Relaxed structures: Ti3SiO8

One point defect at a time was put into Ti3SiO8: O vacancy (site 2 of 4); Ti-on-Si antisite; Ti vacancy (site 1 of 2). The perfect cell has 48 atoms. Its lattice was held, and the atoms relaxed.

Ti3SiO8 (P2/m), relaxed in r2SCAN+D3(BJ):
{"group": "P2/m", "cell": {"a": 4.475, "b": 2.875, "c": 9.022, "beta": 90.6}, "sites": [["O", "2m", 0.1824, 0, 0.4104], ["O", "2m", 0.2014, 0, 0.9014], ["O", "2n", 0.2821, 0.5, 0.6375], ["O", "2n", 0.306, 0.5, 0.1622], ["Si", "1f", 0, 0.5, 0.5], ["Ti", "1b", 0, 0.5, 0], ["Ti", "2m", 0.4985, 0, 0.2626]]}

A neutral O vacancy (site 2 of 4) in Ti3SiO8 (P2/m), 48-atom cell, spin-polarized, relaxed in r2SCAN:
47
Lattice="-4.4913 5.7642 0.0255 -4.4913 -5.7642 0.0255 4.4403 0 9.0153" pbc="T T T"
Ti -4.532 -4.379 0.063
Ti -4.532 4.379 0.063
O -5.357 -2.889 0.913
O -0.913 0 0.948
O -5.357 2.889 0.913
O -3.023 -4.398 1.418
O -3.023 4.398 1.418
O -3.213 -1.426 1.458
O -3.213 1.426 1.458
Ti -2.26 -2.844 2.362
Ti -2.295 0 2.433
Ti -2.26 2.844 2.362
Ti -6.898 0 2.594
O -1.282 -1.462 3.307
O -5.752 -1.411 3.279
O -5.752 1.411 3.279
O -1.282 1.462 3.307
O -3.689 -2.897 3.718
O 0.744 0 3.749
O -3.689 2.897 3.718
O -3.695 0 3.752
Si -4.507 -1.44 4.522
Si -4.507 1.44 4.522
Si -0.055 -1.469 4.561
Si -0.055 1.469 4.561
O -0.846 -2.897 5.327
O -0.846 2.897 5.327
O -5.356 0 5.36
O -0.87 0 5.353
O -3.27 -1.456 5.759
O 1.211 -1.439 5.774
O 1.211 1.439 5.774
O -3.27 1.456 5.759
Ti -2.244 -2.836 6.635
Ti 2.242 0 6.64
Ti -2.244 2.836 6.635
Ti -2.301 0 6.691
O -1.443 -4.332 7.621
O -1.443 4.332 7.621
O -1.4 -1.435 7.67
O -1.4 1.435 7.67
O 0.884 -2.971 8.106
O 0.884 2.971 8.106
O -3.681 0 8.154
O 0.781 0 8.225
Ti 0.091 -1.61 8.892
Ti 0.091 1.61 8.892

A neutral O vacancy (site 2 of 4) in Ti3SiO8 (P2/m), 48-atom cell, spin-polarized, relaxed in PBEsol (doubtful):
47
Lattice="-4.4893 5.7397 0.0219 -4.4893 -5.7397 0.0219 4.4456 0 9.0236" pbc="T T T"
Ti -4.519 -4.366 0.073
Ti -4.519 4.366 0.073
O -5.369 -2.847 0.91
O -5.369 2.847 0.91
O -0.934 0 0.953
O -3.046 -4.38 1.426
O -3.046 4.38 1.426
O -3.193 -1.429 1.451
O -3.193 1.429 1.451
Ti -2.251 -2.85 2.357
Ti -2.301 0 2.408
Ti -2.251 2.85 2.357
Ti -6.89 0 2.597
O -5.746 -1.406 3.275
O -1.294 -1.448 3.297
O -5.746 1.406 3.275
O -1.294 1.448 3.297
O -3.683 -2.889 3.717
O -3.687 0 3.743
O -3.683 2.889 3.717
O 0.745 0 3.757
Si -4.493 -1.434 4.526
Si -4.493 1.434 4.526
Si -0.062 -1.461 4.557
Si -0.062 1.461 4.557
O -0.843 -2.893 5.33
O -0.843 2.893 5.33
O -5.345 0 5.366
O -0.872 0 5.357
O -3.242 -1.44 5.771
O 1.212 -1.437 5.782
O -3.242 1.44 5.771
O 1.212 1.437 5.782
Ti -2.24 -2.866 6.637
Ti -2.24 2.866 6.637
Ti -2.288 0 6.715
Ti 2.243 0 6.655
O -1.436 -4.309 7.635
O -1.384 -1.436 7.629
O -1.384 1.436 7.629
O -1.436 4.309 7.635
O 0.9 -2.963 8.108
O 0.9 2.963 8.108
O -3.653 0 8.152
O 0.776 0 8.238
Ti 0.095 -1.614 8.899
Ti 0.095 1.614 8.899

A neutral O vacancy (site 2 of 4) in Ti3SiO8 (P2/m), 48-atom cell, spin-polarized, relaxed in r2SCAN+D3(BJ):
47
Lattice="-4.4754 5.7493 0.0236 -4.4754 -5.7493 0.0236 4.4283 0 8.9982" pbc="T T T"
Ti -4.515 -4.367 0.062
Ti -4.515 4.367 0.062
O -5.342 -2.882 0.909
O -0.915 0 0.945
O -5.342 2.882 0.909
O -3.014 -4.387 1.41
O -3.014 4.387 1.41
O -3.208 -1.419 1.456
O -3.208 1.419 1.456
Ti -2.251 -2.837 2.355
Ti -2.285 0 2.427
Ti -2.251 2.837 2.355
Ti -6.868 0 2.581
O -1.275 -1.458 3.299
O -5.726 -1.408 3.266
O -5.726 1.408 3.266
O -1.275 1.458 3.299
O -3.672 -2.892 3.709
O -3.679 0 3.745
O 0.747 0 3.742
O -3.672 2.892 3.709
Si -4.491 -1.436 4.511
Si -4.491 1.436 4.511
Si -0.052 -1.465 4.55
Si -0.052 1.465 4.55
O -0.843 -2.89 5.314
O -5.338 0 5.345
O -0.865 0 5.341
O -0.843 2.89 5.314
O -3.258 -1.453 5.747
O -3.258 1.453 5.747
O 1.208 -1.436 5.765
O 1.208 1.436 5.765
Ti -2.233 -2.827 6.622
Ti 2.233 0 6.631
Ti -2.233 2.827 6.622
Ti -2.292 0 6.675
O -1.431 -4.32 7.604
O -1.431 4.32 7.604
O -1.39 -1.43 7.656
O -1.39 1.43 7.656
O 0.888 -2.963 8.091
O -3.664 0 8.133
O 0.888 2.963 8.091
O 0.79 0 8.204
Ti 0.094 -1.603 8.876
Ti 0.094 1.603 8.876

A neutral Ti-on-Si antisite in Ti3SiO8 (P2/m), 48-atom cell, relaxed in r2SCAN:
{"group": "C2/m", "cell": {"a": 8.983, "b": 11.528, "c": 10.049, "beta": 115.9}, "sites": [["O", "4i", 0.0749, 0.5, 0.3634], ["O", "4i", 0.0782, 0, 0.3527], ["O", "4i", 0.1792, 0, 0.1572], ["O", "4i", 0.1824, 0.5, 0.1665], ["O", "8j", 0.0715, 0.2506, 0.3596], ["O", "8j", 0.0997, 0.3755, 0.9026], ["O", "8j", 0.1001, 0.1252, 0.9009], ["O", "8j", 0.1351, 0.377, 0.5902], ["O", "8j", 0.1402, 0.1376, 0.5919], ["O", "8j", 0.1763, 0.2503, 0.1583], ["Si", "2d", 0, 0.5, 0.5], ["Si", "4h", 0, 0.254, 0.5], ["Ti", "2c", 0, 0, 0.5], ["Ti", "4e", 0.25, 0.25, 0], ["Ti", "4i", 0.25, 0, 0.995], ["Ti", "8j", 0.1283, 0.3738, 0.2618], ["Ti", "8j", 0.134, 0.1253, 0.2575]]}

A neutral Ti-on-Si antisite in Ti3SiO8 (P2/m), 48-atom cell, relaxed in PBEsol:
{"group": "C2/m", "cell": {"a": 8.979, "b": 11.479, "c": 10.059, "beta": 115.95}, "sites": [["O", "4i", 0.0749, 0.5, 0.3626], ["O", "4i", 0.0779, 0, 0.3524], ["O", "4i", 0.1794, 0, 0.1571], ["O", "4i", 0.1826, 0.5, 0.166], ["O", "8j", 0.0717, 0.2505, 0.3591], ["O", "8j", 0.0994, 0.3754, 0.9027], ["O", "8j", 0.0998, 0.1252, 0.9011], ["O", "8j", 0.1357, 0.377, 0.5904], ["O", "8j", 0.1403, 0.1373, 0.592], ["O", "8j", 0.1767, 0.2504, 0.1582], ["Si", "2d", 0, 0.5, 0.5], ["Si", "4h", 0, 0.2541, 0.5], ["Ti", "2c", 0, 0, 0.5], ["Ti", "4e", 0.25, 0.25, 0], ["Ti", "4i", 0.2499, 0.5, 0.0045], ["Ti", "8j", 0.1286, 0.3739, 0.2613], ["Ti", "8j", 0.1336, 0.1253, 0.2572]]}

A neutral Ti-on-Si antisite in Ti3SiO8 (P2/m), 48-atom cell, relaxed in r2SCAN+D3(BJ):
{"group": "C2/m", "cell": {"a": 8.951, "b": 11.499, "c": 10.029, "beta": 115.9}, "sites": [["O", "4i", 0.0747, 0.5, 0.3633], ["O", "4i", 0.0778, 0, 0.3525], ["O", "4i", 0.1798, 0, 0.1573], ["O", "4i", 0.1832, 0.5, 0.1667], ["O", "8j", 0.0711, 0.2506, 0.3594], ["O", "8j", 0.0992, 0.3755, 0.9028], ["O", "8j", 0.0996, 0.1252, 0.901], ["O", "8j", 0.1353, 0.377, 0.59], ["O", "8j", 0.1404, 0.1376, 0.5918], ["O", "8j", 0.177, 0.2504, 0.1584], ["Si", "2d", 0, 0.5, 0.5], ["Si", "4h", 0, 0.2541, 0.5], ["Ti", "2c", 0, 0, 0.5], ["Ti", "4e", 0.25, 0.25, 0], ["Ti", "4i", 0.2499, 0, 0.9952], ["Ti", "8j", 0.1283, 0.3739, 0.2617], ["Ti", "8j", 0.1339, 0.1254, 0.2575]]}

A neutral Ti vacancy (site 1 of 2) in Ti3SiO8 (P2/m), 48-atom cell, spin-polarized, relaxed in r2SCAN:
47
Lattice="-4.4913 5.7642 0.0255 -4.4913 -5.7642 0.0255 4.4403 0 9.0153" pbc="T T T"
Ti -4.438 -4.338 0.078
Ti -4.5 -1.393 0.117
Ti -4.5 1.393 0.117
Ti -4.438 4.338 0.078
O -0.957 0 0.843
O -5.435 -2.874 0.894
O -5.375 0 0.86
O -5.435 2.874 0.894
O -3.202 -4.264 1.424
O -3.202 4.264 1.424
O -3.134 -1.458 1.496
O -3.134 1.458 1.496
Ti -2.285 -3.027 2.287
Ti -2.285 3.027 2.287
Ti -2.204 0 2.366
O -1.238 -1.394 3.263
O -1.238 1.394 3.263
O -5.718 -1.639 3.479
O -5.718 1.639 3.479
O -3.658 -2.881 3.737
O -3.705 0 3.709
O 0.804 0 3.729
O -3.658 2.881 3.737
Si -0.051 -1.45 4.504
Si -0.051 1.45 4.504
Si -4.443 -1.399 4.579
Si -4.443 1.399 4.579
O -0.85 -2.897 5.307
O -0.865 0 5.348
O -0.85 2.897 5.307
O -5.305 0 5.362
O 1.202 -1.435 5.711
O 1.202 1.435 5.711
O -3.231 -1.434 5.776
O -3.231 1.434 5.776
Ti -2.217 0 6.71
Ti 2.207 0 6.68
Ti -2.379 -2.893 6.79
Ti -2.379 2.893 6.79
O -1.433 -4.32 7.534
O -1.433 4.32 7.534
O -1.41 -1.47 7.559
O -1.41 1.47 7.559
O 0.828 -2.88 8.102
O 0.872 0 8.122
O 0.828 2.88 8.102
O -3.641 0 8.153

A neutral Ti vacancy (site 1 of 2) in Ti3SiO8 (P2/m), 48-atom cell, spin-polarized, relaxed in PBEsol (doubtful):
47
Lattice="-4.4893 5.7397 0.0219 -4.4893 -5.7397 0.0219 4.4456 0 9.0236" pbc="T T T"
Ti -4.442 -4.306 0.068
Ti -4.463 -1.393 0.121
Ti -4.463 1.393 0.121
Ti -4.442 4.306 0.068
O -5.376 0 0.821
O -5.437 -2.868 0.893
O -0.958 0 0.852
O -5.437 2.868 0.893
O -3.224 -4.234 1.416
O -3.224 4.234 1.416
O -3.136 -1.452 1.494
O -3.136 1.452 1.494
Ti -2.231 -3.069 2.346
Ti -2.231 3.069 2.346
Ti -2.231 0 2.35
O -1.269 -1.41 3.281
O -1.269 1.41 3.281
O -5.684 -1.548 3.364
O -5.684 1.548 3.364
O -3.656 -2.886 3.74
O -3.676 0 3.724
O 0.749 0 3.734
O -3.656 2.886 3.74
Si -0.052 -1.429 4.52
Si -0.052 1.429 4.52
Si -4.48 -1.428 4.56
Si -4.48 1.428 4.56
O -0.835 -2.858 5.353
O -5.319 0 5.351
O -0.879 0 5.381
O -0.835 2.858 5.353
O 1.233 -1.421 5.719
O 1.233 1.421 5.719
O -3.241 -1.431 5.774
O -3.241 1.431 5.774
Ti -2.26 0 6.737
Ti 2.209 0 6.685
Ti -2.31 -2.871 6.757
Ti -2.31 2.871 6.757
O -1.417 -4.304 7.548
O -1.417 4.304 7.548
O -1.415 -1.449 7.583
O -1.415 1.449 7.583
O 0.841 -2.866 8.095
O -3.641 0 8.146
O 0.892 0 8.12
O 0.841 2.866 8.095

A neutral Ti vacancy (site 1 of 2) in Ti3SiO8 (P2/m), 48-atom cell, spin-polarized, relaxed in r2SCAN+D3(BJ):
47
Lattice="-4.4754 5.7493 0.0236 -4.4754 -5.7493 0.0236 4.4283 0 8.9982" pbc="T T T"
Ti -4.421 -4.326 0.075
Ti -4.489 -1.39 0.118
Ti -4.489 1.39 0.118
Ti -4.421 4.326 0.075
O -0.962 0 0.835
O -5.422 -2.87 0.89
O -5.367 0 0.861
O -5.422 2.87 0.89
O -3.194 -4.265 1.426
O -3.194 4.265 1.426
O -3.129 -1.457 1.494
O -3.129 1.457 1.494
Ti -2.279 -3.024 2.285
Ti -2.279 3.024 2.285
Ti -2.196 0 2.356
O -1.231 -1.394 3.251
O -1.231 1.394 3.251
O -5.703 -1.622 3.469
O -5.703 1.622 3.469
O -3.642 -2.872 3.729
O -3.688 0 3.699
O 0.814 0 3.718
O -3.642 2.872 3.729
Si -0.046 -1.447 4.491
Si -0.046 1.447 4.491
Si -4.426 -1.397 4.565
Si -4.426 1.397 4.565
O -0.848 -2.89 5.294
O -0.859 0 5.33
O -0.848 2.89 5.294
O -5.285 0 5.351
O 1.201 -1.431 5.701
O 1.201 1.431 5.701
O -3.217 -1.43 5.764
O -3.217 1.43 5.764
Ti -2.206 0 6.696
Ti 2.2 0 6.67
Ti -2.362 -2.886 6.771
Ti -2.362 2.886 6.771
O -1.416 -4.309 7.518
O -1.393 -1.467 7.54
O -1.393 1.467 7.54
O -1.416 4.309 7.518
O 0.834 -2.872 8.089
O -3.618 0 8.133
O 0.874 0 8.11
O 0.834 2.872 8.089
